Relaxed structures: Sc2C

Films of Sc2C with (10-10) faces were cut to different thicknesses. Each has the bulk's composition, and bare surfaces. The in-plane lattice was held at the bulk's, and all atoms relaxed.

The (10-10) surface of Sc2C (P-3m1), 5.7 Å film, relaxed in r2SCAN (our DFT code):
6
Lattice="3.3228 0 0 0 5.6608 0 0 0 17.7449" pbc="T T F"
Sc 0 1.342 6.701
C 1.661 0.214 7.479
Sc 0 4.462 8.25
Sc 1.661 1.199 9.495
C 0 5.446 10.266
Sc 1.661 4.319 11.044

The (10-10) surface of Sc2C (P-3m1), 5.7 Å film, relaxed in PBEsol (VASP):
6
Lattice="3.2908 0 0 0 5.6269 0 0 0 17.7449" pbc="T T F"
Sc 0 1.336 6.72
C 1.645 0.202 7.483
Sc 0 4.432 8.277
Sc 1.645 1.195 9.468
C 0 5.425 10.262
Sc 1.645 4.291 11.025

The (10-10) surface of Sc2C (P-3m1), 8.5 Å film, relaxed in r2SCAN (our DFT code):
9
Lattice="3.3228 0 0 0 5.6608 0 0 0 20.5919" pbc="T T F"
Sc 0 1.491 6.696
C 1.661 0.345 7.457
Sc 0 4.618 8.261
Sc 1.661 1.329 9.467
C 0 0 10.296
Sc 1.661 4.332 11.125
Sc 0 1.043 12.331
C 1.661 5.315 13.135
Sc 0 4.17 13.896

The (10-10) surface of Sc2C (P-3m1), 8.5 Å film, relaxed in PBEsol (VASP):
9
Lattice="3.2908 0 0 0 5.6269 0 0 0 20.5919" pbc="T T F"
Sc 0 1.46 6.725
C 1.645 0.302 7.467
Sc 0 4.568 8.295
Sc 1.645 1.314 9.459
C 0 0 10.296
Sc 1.645 4.312 11.133
Sc 0 1.059 12.297
C 1.645 5.325 13.125
Sc 0 4.166 13.867

The (10-10) surface of Sc2C (P-3m1), 11.4 Å film, relaxed in r2SCAN (our DFT code):
12
Lattice="3.3228 0 0 0 5.6608 0 0 0 23.4389" pbc="T T F"
Sc 0 1.609 6.674
C 1.661 0.47 7.44
Sc 0 4.747 8.251
Sc 1.661 1.461 9.457
C 0 0.131 10.273
Sc 1.661 4.483 11.142
Sc 0 1.178 12.297
C 1.661 5.53 13.166
Sc 0 4.2 13.982
Sc 1.661 0.914 15.188
C 0 5.191 15.999
Sc 1.661 4.052 16.765

The (10-10) surface of Sc2C (P-3m1), 11.4 Å film, relaxed in PBEsol (VASP):
12
Lattice="3.2908 0 0 0 5.6269 0 0 0 23.4389" pbc="T T F"
Sc 0 1.564 6.715
C 1.645 0.417 7.461
Sc 0 4.683 8.298
Sc 1.645 1.429 9.464
C 0 0.112 10.282
Sc 1.645 4.447 11.158
Sc 0 1.18 12.281
C 1.645 5.515 13.157
Sc 0 4.198 13.974
Sc 1.645 0.944 15.141
C 0 5.21 15.978
Sc 1.645 4.063 16.724

The (10-10) surface of Sc2C (P-3m1), 14.2 Å film, relaxed in r2SCAN (our DFT code):
15
Lattice="3.3228 0 0 0 5.6608 0 0 0 26.2858" pbc="T T F"
Sc 0 1.785 6.679
C 1.661 0.641 7.436
Sc 0 4.914 8.238
Sc 1.661 1.616 9.462
C 0 0.28 10.262
Sc 1.661 4.628 11.127
Sc 0 1.32 12.302
C 1.661 0 13.143
Sc 0 4.341 13.984
Sc 1.661 1.033 15.159
C 0 5.381 16.024
Sc 1.661 4.045 16.824
Sc 0 0.747 18.048
C 1.661 5.02 18.85
Sc 0 3.876 19.607

The (10-10) surface of Sc2C (P-3m1), 14.2 Å film, relaxed in PBEsol (VASP):
15
Lattice="3.2908 0 0 0 5.6269 0 0 0 26.2858" pbc="T T F"
Sc 0 1.661 6.717
C 1.645 0.516 7.463
Sc 0 4.782 8.303
Sc 1.645 1.529 9.464
C 0 0.215 10.281
Sc 1.645 4.554 11.164
Sc 0 1.294 12.287
C 1.645 0 13.143
Sc 0 4.333 13.998
Sc 1.645 1.073 15.121
C 0 5.412 16.005
Sc 1.645 4.098 16.822
Sc 0 0.845 17.983
C 1.645 5.111 18.822
Sc 0 3.966 19.569
